Relaxed structures: Zn3In2O6

Biaxial strain was applied to Zn3In2O6 in the (0001) plane. Positive strain is tensile. The atoms and the rest of the lattice relaxed, so that the only stress is the imposed one.

Zn3In2O6 (R3m), relaxed in r2SCAN0 (our DFT code):
{"group": "R3m", "cell": {"a": 3.385, "c": 41.517}, "sites": [["In", "3a", 0, 0, 0.1368], ["In", "3a", 0, 0, 0.9996], ["O", "3a", 0, 0, 0.0849], ["O", "3a", 0, 0, 0.1894], ["O", "3a", 0, 0, 0.3089], ["O", "3a", 0, 0, 0.6912], ["O", "3a", 0, 0, 0.8047], ["O", "3a", 0, 0, 0.916], ["Zn", "3a", 0, 0, 0.2618], ["Zn", "3a", 0, 0, 0.7377], ["Zn", "3a", 0, 0, 0.8689]]}

Zn3In2O6 (R3m), relaxed in LDA (CP2K):
{"group": "R3m", "cell": {"a": 3.393, "c": 41.262}, "sites": [["In", "3a", 0, 0, 0.0007], ["In", "3a", 0, 0, 0.8632], ["O", "3a", 0, 0, 0.0838], ["O", "3a", 0, 0, 0.194], ["O", "3a", 0, 0, 0.3088], ["O", "3a", 0, 0, 0.6915], ["O", "3a", 0, 0, 0.8099], ["O", "3a", 0, 0, 0.9154], ["Zn", "3a", 0, 0, 0.1313], ["Zn", "3a", 0, 0, 0.2624], ["Zn", "3a", 0, 0, 0.7389]]}

Zn3In2O6 (R3m), -1.5% biaxial strain in the (0001) plane, relaxed in HSE06 (our DFT code):
{"group": "R3m", "cell": {"a": 3.356, "c": 42.419}, "sites": [["In", "3a", 0, 0, 0.1367], ["In", "3a", 0, 0, 0.9998], ["O", "3a", 0, 0, 0.0852], ["O", "3a", 0, 0, 0.1889], ["O", "3a", 0, 0, 0.3088], ["O", "3a", 0, 0, 0.6915], ["O", "3a", 0, 0, 0.8045], ["O", "3a", 0, 0, 0.9157], ["Zn", "3a", 0, 0, 0.2623], ["Zn", "3a", 0, 0, 0.7375], ["Zn", "3a", 0, 0, 0.8691]]}

Zn3In2O6 (R3m), -1.5% biaxial strain in the (0001) plane, relaxed in PBEsol (our DFT code):
{"group": "R3m", "cell": {"a": 3.358, "c": 42.202}, "sites": [["In", "3a", 0, 0, 0.1366], ["In", "3a", 0, 0, 0.9995], ["O", "3a", 0, 0, 0.085], ["O", "3a", 0, 0, 0.1894], ["O", "3a", 0, 0, 0.3084], ["O", "3a", 0, 0, 0.6915], ["O", "3a", 0, 0, 0.8057], ["O", "3a", 0, 0, 0.9158], ["Zn", "3a", 0, 0, 0.2617], ["Zn", "3a", 0, 0, 0.7373], ["Zn", "3a", 0, 0, 0.869]]}

Zn3In2O6 (R3m), -1.5% biaxial strain in the (0001) plane, relaxed in r2SCAN (our DFT code):
{"group": "R3m", "cell": {"a": 3.358, "c": 42.255}, "sites": [["In", "3a", 0, 0, 0.0004], ["In", "3a", 0, 0, 0.8633], ["O", "3a", 0, 0, 0.0842], ["O", "3a", 0, 0, 0.1949], ["O", "3a", 0, 0, 0.3085], ["O", "3a", 0, 0, 0.6915], ["O", "3a", 0, 0, 0.8107], ["O", "3a", 0, 0, 0.9149], ["Zn", "3a", 0, 0, 0.1309], ["Zn", "3a", 0, 0, 0.2626], ["Zn", "3a", 0, 0, 0.7381]]}

Zn3In2O6 (R3m), -1.5% biaxial strain in the (0001) plane, relaxed in r2SCAN0 (our DFT code):
{"group": "R3m", "cell": {"a": 3.334, "c": 42.047}, "sites": [["In", "3a", 0, 0, 0.1367], ["In", "3a", 0, 0, 0.9997], ["O", "3a", 0, 0, 0.0852], ["O", "3a", 0, 0, 0.189], ["O", "3a", 0, 0, 0.3087], ["O", "3a", 0, 0, 0.6915], ["O", "3a", 0, 0, 0.8047], ["O", "3a", 0, 0, 0.9158], ["Zn", "3a", 0, 0, 0.2621], ["Zn", "3a", 0, 0, 0.7375], ["Zn", "3a", 0, 0, 0.8691]]}

Zn3In2O6 (R3m), -1.5% biaxial strain in the (0001) plane, relaxed in LDA (CP2K):
{"group": "R3m", "cell": {"a": 3.342, "c": 41.825}, "sites": [["In", "3a", 0, 0, 0.0009], ["In", "3a", 0, 0, 0.8635], ["O", "3a", 0, 0, 0.0841], ["O", "3a", 0, 0, 0.1928], ["O", "3a", 0, 0, 0.3086], ["O", "3a", 0, 0, 0.6919], ["O", "3a", 0, 0, 0.8103], ["O", "3a", 0, 0, 0.9151], ["Zn", "3a", 0, 0, 0.1312], ["Zn", "3a", 0, 0, 0.2629], ["Zn", "3a", 0, 0, 0.7388]]}

Zn3In2O6 (R3m), +1.5% biaxial strain in the (0001) plane, relaxed in HSE06 (our DFT code):
{"group": "R3m", "cell": {"a": 3.458, "c": 41.359}, "sites": [["In", "3a", 0, 0, 0.1369], ["In", "3a", 0, 0, 0.9997], ["O", "3a", 0, 0, 0.0847], ["O", "3a", 0, 0, 0.1896], ["O", "3a", 0, 0, 0.3092], ["O", "3a", 0, 0, 0.6909], ["O", "3a", 0, 0, 0.8046], ["O", "3a", 0, 0, 0.9162], ["Zn", "3a", 0, 0, 0.2617], ["Zn", "3a", 0, 0, 0.7379], ["Zn", "3a", 0, 0, 0.8686]]}

Zn3In2O6 (R3m), +1.5% biaxial strain in the (0001) plane, relaxed in PBEsol (our DFT code):
{"group": "R3m", "cell": {"a": 3.46, "c": 41.078}, "sites": [["In", "3a", 0, 0, 0.0006], ["In", "3a", 0, 0, 0.863], ["O", "3a", 0, 0, 0.0836], ["O", "3a", 0, 0, 0.1947], ["O", "3a", 0, 0, 0.3091], ["O", "3a", 0, 0, 0.6912], ["O", "3a", 0, 0, 0.8098], ["O", "3a", 0, 0, 0.9155], ["Zn", "3a", 0, 0, 0.1315], ["Zn", "3a", 0, 0, 0.2621], ["Zn", "3a", 0, 0, 0.7389]]}

Zn3In2O6 (R3m), +1.5% biaxial strain in the (0001) plane, relaxed in r2SCAN (our DFT code):
{"group": "R3m", "cell": {"a": 3.46, "c": 41.15}, "sites": [["In", "3a", 0, 0, 0.137], ["In", "3a", 0, 0, 0.9994], ["O", "3a", 0, 0, 0.0845], ["O", "3a", 0, 0, 0.1901], ["O", "3a", 0, 0, 0.3089], ["O", "3a", 0, 0, 0.6909], ["O", "3a", 0, 0, 0.8051], ["O", "3a", 0, 0, 0.9163], ["Zn", "3a", 0, 0, 0.2612], ["Zn", "3a", 0, 0, 0.7379], ["Zn", "3a", 0, 0, 0.8686]]}

Zn3In2O6 (R3m), +1.5% biaxial strain in the (0001) plane, relaxed in r2SCAN0 (our DFT code):
{"group": "R3m", "cell": {"a": 3.436, "c": 40.971}, "sites": [["In", "3a", 0, 0, 0.0005], ["In", "3a", 0, 0, 0.8631], ["O", "3a", 0, 0, 0.0837], ["O", "3a", 0, 0, 0.1952], ["O", "3a", 0, 0, 0.3091], ["O", "3a", 0, 0, 0.6909], ["O", "3a", 0, 0, 0.8102], ["O", "3a", 0, 0, 0.9153], ["Zn", "3a", 0, 0, 0.1314], ["Zn", "3a", 0, 0, 0.2622], ["Zn", "3a", 0, 0, 0.7386]]}

Zn3In2O6 (R3m), +1.5% biaxial strain in the (0001) plane, relaxed in LDA (CP2K):
{"group": "R3m", "cell": {"a": 3.444, "c": 40.681}, "sites": [["In", "3a", 0, 0, 0.137], ["In", "3a", 0, 0, 0.9992], ["O", "3a", 0, 0, 0.0843], ["O", "3a", 0, 0, 0.1905], ["O", "3a", 0, 0, 0.3087], ["O", "3a", 0, 0, 0.6908], ["O", "3a", 0, 0, 0.8059], ["O", "3a", 0, 0, 0.9164], ["Zn", "3a", 0, 0, 0.2608], ["Zn", "3a", 0, 0, 0.7379], ["Zn", "3a", 0, 0, 0.8684]]}

Zn3In2O6 (R3m), +3% biaxial strain in the (0001) plane, relaxed in HSE06 (our DFT code):
{"group": "R3m", "cell": {"a": 3.51, "c": 40.796}, "sites": [["In", "3a", 0, 0, 0.0005], ["In", "3a", 0, 0, 0.863], ["O", "3a", 0, 0, 0.0836], ["O", "3a", 0, 0, 0.1952], ["O", "3a", 0, 0, 0.3094], ["O", "3a", 0, 0, 0.6906], ["O", "3a", 0, 0, 0.81], ["O", "3a", 0, 0, 0.9155], ["Zn", "3a", 0, 0, 0.1317], ["Zn", "3a", 0, 0, 0.2619], ["Zn", "3a", 0, 0, 0.7387]]}

Zn3In2O6 (R3m), +3% biaxial strain in the (0001) plane, relaxed in PBEsol (our DFT code):
{"group": "R3m", "cell": {"a": 3.511, "c": 40.475}, "sites": [["In", "3a", 0, 0, 0.1371], ["In", "3a", 0, 0, 0.9991], ["O", "3a", 0, 0, 0.0842], ["O", "3a", 0, 0, 0.1908], ["O", "3a", 0, 0, 0.309], ["O", "3a", 0, 0, 0.6906], ["O", "3a", 0, 0, 0.8056], ["O", "3a", 0, 0, 0.9166], ["Zn", "3a", 0, 0, 0.2606], ["Zn", "3a", 0, 0, 0.7381], ["Zn", "3a", 0, 0, 0.8682]]}

Zn3In2O6 (R3m), +3% biaxial strain in the (0001) plane, relaxed in r2SCAN (our DFT code):
{"group": "R3m", "cell": {"a": 3.511, "c": 40.559}, "sites": [["In", "3a", 0, 0, 0.1371], ["In", "3a", 0, 0, 0.9992], ["O", "3a", 0, 0, 0.0843], ["O", "3a", 0, 0, 0.1906], ["O", "3a", 0, 0, 0.309], ["O", "3a", 0, 0, 0.6906], ["O", "3a", 0, 0, 0.8054], ["O", "3a", 0, 0, 0.9166], ["Zn", "3a", 0, 0, 0.2608], ["Zn", "3a", 0, 0, 0.738], ["Zn", "3a", 0, 0, 0.8683]]}

Zn3In2O6 (R3m), +3% biaxial strain in the (0001) plane, relaxed in r2SCAN0 (our DFT code):
{"group": "R3m", "cell": {"a": 3.487, "c": 40.4}, "sites": [["In", "3a", 0, 0, 0.1371], ["In", "3a", 0, 0, 0.9993], ["O", "3a", 0, 0, 0.0845], ["O", "3a", 0, 0, 0.1903], ["O", "3a", 0, 0, 0.3093], ["O", "3a", 0, 0, 0.6905], ["O", "3a", 0, 0, 0.8051], ["O", "3a", 0, 0, 0.9165], ["Zn", "3a", 0, 0, 0.261], ["Zn", "3a", 0, 0, 0.738], ["Zn", "3a", 0, 0, 0.8683]]}

Zn3In2O6 (R3m), +3% biaxial strain in the (0001) plane, relaxed in LDA (CP2K):
{"group": "R3m", "cell": {"a": 3.495, "c": 40.063}, "sites": [["In", "3a", 0, 0, 0.1372], ["In", "3a", 0, 0, 0.9989], ["O", "3a", 0, 0, 0.0841], ["O", "3a", 0, 0, 0.1912], ["O", "3a", 0, 0, 0.3088], ["O", "3a", 0, 0, 0.6904], ["O", "3a", 0, 0, 0.8062], ["O", "3a", 0, 0, 0.9167], ["Zn", "3a", 0, 0, 0.2603], ["Zn", "3a", 0, 0, 0.738], ["Zn", "3a", 0, 0, 0.8681]]}

Zn3In2O6 (R3m), +3% biaxial strain in the (0001) plane, other dimensions held, relaxed in HSE06 (our DFT code):
{"group": "R3m", "cell": {"a": 3.51, "c": 41.897}, "sites": [["In", "3a", 0, 0, 0.0001], ["In", "3a", 0, 0, 0.8632], ["O", "3a", 0, 0, 0.084], ["O", "3a", 0, 0, 0.1958], ["O", "3a", 0, 0, 0.3091], ["O", "3a", 0, 0, 0.6905], ["O", "3a", 0, 0, 0.8108], ["O", "3a", 0, 0, 0.9152], ["Zn", "3a", 0, 0, 0.1314], ["Zn", "3a", 0, 0, 0.2621], ["Zn", "3a", 0, 0, 0.738]]}

Zn3In2O6 (R3m), +3% biaxial strain in the (0001) plane, other dimensions held, relaxed in PBEsol (our DFT code):
{"group": "R3m", "cell": {"a": 3.511, "c": 41.651}, "sites": [["In", "3a", 0, 0, 0.1369], ["In", "3a", 0, 0, 0.9997], ["O", "3a", 0, 0, 0.0846], ["O", "3a", 0, 0, 0.1898], ["O", "3a", 0, 0, 0.3091], ["O", "3a", 0, 0, 0.691], ["O", "3a", 0, 0, 0.8047], ["O", "3a", 0, 0, 0.9161], ["Zn", "3a", 0, 0, 0.2616], ["Zn", "3a", 0, 0, 0.738], ["Zn", "3a", 0, 0, 0.8685]]}

Zn3In2O6 (R3m), +3% biaxial strain in the (0001) plane, other dimensions held, relaxed in r2SCAN (our DFT code):
{"group": "R3m", "cell": {"a": 3.511, "c": 41.713}, "sites": [["In", "3a", 0, 0, 0.1369], ["In", "3a", 0, 0, 0.9997], ["O", "3a", 0, 0, 0.0846], ["O", "3a", 0, 0, 0.1897], ["O", "3a", 0, 0, 0.3092], ["O", "3a", 0, 0, 0.6909], ["O", "3a", 0, 0, 0.8046], ["O", "3a", 0, 0, 0.9161], ["Zn", "3a", 0, 0, 0.2616], ["Zn", "3a", 0, 0, 0.7379], ["Zn", "3a", 0, 0, 0.8686]]}

Zn3In2O6 (R3m), +3% biaxial strain in the (0001) plane, other dimensions held, relaxed in r2SCAN0 (our DFT code):
{"group": "R3m", "cell": {"a": 3.487, "c": 41.518}, "sites": [["In", "3a", 0, 0, 0.1369], ["In", "3a", 0, 0, 0.9998], ["O", "3a", 0, 0, 0.0848], ["O", "3a", 0, 0, 0.1895], ["O", "3a", 0, 0, 0.3094], ["O", "3a", 0, 0, 0.6909], ["O", "3a", 0, 0, 0.8044], ["O", "3a", 0, 0, 0.9161], ["Zn", "3a", 0, 0, 0.2618], ["Zn", "3a", 0, 0, 0.7379], ["Zn", "3a", 0, 0, 0.8686]]}

Zn3In2O6 (R3m), +3% biaxial strain in the (0001) plane, other dimensions held, relaxed in LDA (CP2K):
{"group": "R3m", "cell": {"a": 3.495, "c": 41.261}, "sites": [["In", "3a", 0, 0, 0.137], ["In", "3a", 0, 0, 0.9996], ["O", "3a", 0, 0, 0.0844], ["O", "3a", 0, 0, 0.1901], ["O", "3a", 0, 0, 0.309], ["O", "3a", 0, 0, 0.6909], ["O", "3a", 0, 0, 0.805], ["O", "3a", 0, 0, 0.9162], ["Zn", "3a", 0, 0, 0.2613], ["Zn", "3a", 0, 0, 0.738], ["Zn", "3a", 0, 0, 0.8685]]}
